Relaxed structures: SnGeSb4Te8

In a sheet of SnGeSb4Te8, every Te atom was replaced by S or Se. Each began in the structure of SnGeSb4Te8, and the atoms and the in-plane lattice relaxed within its symmetry.

A sheet of SnGeSb4S8, relaxed in PBE (VASP):
14
Lattice="6.7809 0 0 0 3.8933 0 0 0 22.9829" pbc="T T F"
S 3.354 1.947 6.317
S 0.043 0 6.371
Sb 2.263 0 7.704
Sb 5.691 1.947 7.862
S 4.582 0 9.648
S 1.066 1.947 9.605
Sb 6.744 0 11.367
Sb 3.397 1.947 11.527
S 5.609 1.947 12.903
S 2.289 0 12.951
Sn 1.124 1.947 15.472
Ge 4.534 0 15.555
S 6.679 0 16.798
S 3.482 1.947 16.76
